Mo4Cr3 (I4/mmm)

The starting structure is a calculated one from the Alexandria database (agm003257889).

How was it computed?
r2SCAN: meta-GGA DFT (our DFT code), gave the structure
HSE06: hybrid DFT (our DFT code), at the r2SCAN geometry
PBEsol: plane-wave DFT (our DFT code), relaxed for itself

Computing times, on virtual CPUs of a shared AMD EPYC server
Method | k-points | One run
r2SCAN (our DFT code) | 11×11×11 | 75 s on 1 CPU
r2SCAN (VASP) | 11×11×11 | not given
PBEsol (our DFT code) | 11×11×11 | 51 s on 1 CPU
r2SCAN+rVV10 (our DFT code) | 11×11×11 | 36 s on 1 CPU
HSE06 (our DFT code) | 10×10×10 | 36 s on 12 CPUs
HISS (our DFT code) | 10×10×10 | 42 s on 12 CPUs
One run is the wall time to compute the 7-atom cell from scratch, at fixed geometry with those k-points, plus any analysis of its bands, orbitals and charges, which differs between methods.

The properties listed below are for a state with no moment on Cr. HSE06 tends to make a metal's bands too wide and its moments too large, so a GGA is often nearer to measurement. The density of states is a broadened average over interpolated bands, and can be 20% or more from the value at the Fermi level itself.

Where are the atoms?
The crystal is tetragonal (I4/mmm). Its primitive cell in extended XYZ format, in Å:
7
Lattice="0 -3.0306 0 -3.0306 0 0 1.5153 -1.5153 -10.5959" pbc="T T T"
Cr 0 0 0
Cr -1.515 -1.515 -4.596
Cr 0 -3.031 -6
Mo -1.515 -1.515 -7.472
Mo 0 -3.031 -3.124
Mo -1.515 -1.515 -1.492
Mo 0 -3.031 -9.104

What does the calculation predict?
Property | Method and value
Formation energy (eV/atom) | r2SCAN gives 0.201, PBEsol gives 0.088
Volume per atom (Å³) | r2SCAN gives 13.90, PBEsol gives 13.64
Bulk modulus (GPa) | PBEsol gives 274
Density of states at E_F (states/eV per atom) | r2SCAN gives 0.62, HSE06 gives 0.48, PBEsol gives 0.72
Shear modulus (GPa) | PBEsol gives 111
Debye temperature from elasticity (K) | PBEsol gives 480

It has no band gap in r2SCAN, and the states at the Fermi level are mainly Cr d and Mo d. It has none in HSE06 or HISS either.

What is known of its stability?
At 0 K, PBEsol finds no imaginary vibration at the zone centre. In r2SCAN it is unstable against its elements.